Relaxed structures: GdVO4

In GdVO4, one Gd atom in 6 was replaced by Sc, Cd or Er. All runs used one cell of 36 atoms, in which the atoms and the lattice relaxed.

Sc substituting for Gd in GdVO4 (I41/amd), 1 in 6, spin-polarized, relaxed in PBEsol:
{"group": "I-4m2", "cell": {"a": 7.132, "c": 18.731}, "sites": [["Gd", "2c", 0, 0.5, 0.25], ["Gd", "4e", 0, 0, 0.168], ["Gd", "4f", 0, 0.5, 0.582], ["O", "8i", 0, 0.1801, 0.6023], ["O", "8i", 0, 0.1831, 0.2789], ["O", "8i", 0, 0.1838, 0.942], ["O", "8i", 0, 0.3096, 0.4732], ["O", "8i", 0, 0.3162, 0.1412], ["O", "8i", 0, 0.3165, 0.8081], ["Sc", "2b", 0, 0, 0.5], ["V", "2a", 0, 0, 0], ["V", "2d", 0, 0.5, 0.75], ["V", "4e", 0, 0, 0.3378], ["V", "4f", 0, 0.5, 0.0829]]}

Sc substituting for Gd in GdVO4 (I41/amd), 1 in 6, spin-polarized, relaxed in r2SCAN:
{"group": "I-4m2", "cell": {"a": 7.157, "c": 18.872}, "sites": [["Gd", "2c", 0, 0.5, 0.25], ["Gd", "4e", 0, 0, 0.168], ["Gd", "4f", 0, 0.5, 0.582], ["O", "8i", 0, 0.1794, 0.6027], ["O", "8i", 0, 0.1825, 0.2793], ["O", "8i", 0, 0.1831, 0.9424], ["O", "8i", 0, 0.3103, 0.4729], ["O", "8i", 0, 0.3169, 0.1407], ["O", "8i", 0, 0.3171, 0.8076], ["Sc", "2b", 0, 0, 0.5], ["V", "2a", 0, 0, 0], ["V", "2d", 0, 0.5, 0.75], ["V", "4e", 0, 0, 0.3378], ["V", "4f", 0, 0.5, 0.0828]]}

Cd substituting for Gd in GdVO4 (I41/amd), 1 in 6, spin-polarized, relaxed in PBEsol:
{"group": "I-4m2", "cell": {"a": 7.168, "c": 18.933}, "sites": [["Cd", "2b", 0, 0, 0.5], ["Gd", "2c", 0, 0.5, 0.25], ["Gd", "4e", 0, 0, 0.1665], ["Gd", "4f", 0, 0.5, 0.5826], ["O", "8i", 0, 0.183, 0.9424], ["O", "8i", 0, 0.1834, 0.2746], ["O", "8i", 0, 0.1902, 0.6138], ["O", "8i", 0, 0.3162, 0.8073], ["O", "8i", 0, 0.3163, 0.4748], ["O", "8i", 0, 0.3164, 0.1406], ["V", "2a", 0, 0, 0], ["V", "2d", 0, 0.5, 0.75], ["V", "4e", 0, 0, 0.3328], ["V", "4f", 0, 0.5, 0.0823]]}

Cd substituting for Gd in GdVO4 (I41/amd), 1 in 6, spin-polarized, relaxed in r2SCAN:
{"group": "I-4m2", "cell": {"a": 7.197, "c": 19.07}, "sites": [["Cd", "2b", 0, 0, 0.5], ["Gd", "2c", 0, 0.5, 0.25], ["Gd", "4e", 0, 0, 0.1665], ["Gd", "4f", 0, 0.5, 0.5823], ["O", "8i", 0, 0.1823, 0.9428], ["O", "8i", 0, 0.1828, 0.2752], ["O", "8i", 0, 0.1885, 0.6136], ["O", "8i", 0, 0.3168, 0.4742], ["O", "8i", 0, 0.317, 0.1402], ["O", "8i", 0, 0.317, 0.8069], ["V", "2a", 0, 0, 0], ["V", "2d", 0, 0.5, 0.75], ["V", "4e", 0, 0, 0.3329], ["V", "4f", 0, 0.5, 0.0824]]}

Er substituting for Gd in GdVO4 (I41/amd), 1 in 6, spin-polarized, relaxed in PBEsol:
{"group": "I-4m2", "cell": {"a": 7.171, "c": 18.833}, "sites": [["Er", "2b", 0, 0, 0.5], ["Gd", "2c", 0, 0.5, 0.25], ["Gd", "4e", 0, 0, 0.1669], ["Gd", "4f", 0, 0.5, 0.583], ["O", "8i", 0, 0.1825, 0.6073], ["O", "8i", 0, 0.1831, 0.2765], ["O", "8i", 0, 0.1833, 0.9422], ["O", "8i", 0, 0.3148, 0.4744], ["O", "8i", 0, 0.3167, 0.8078], ["O", "8i", 0, 0.3168, 0.1409], ["V", "2a", 0, 0, 0], ["V", "2d", 0, 0.5, 0.75], ["V", "4e", 0, 0, 0.3345], ["V", "4f", 0, 0.5, 0.0829]]}
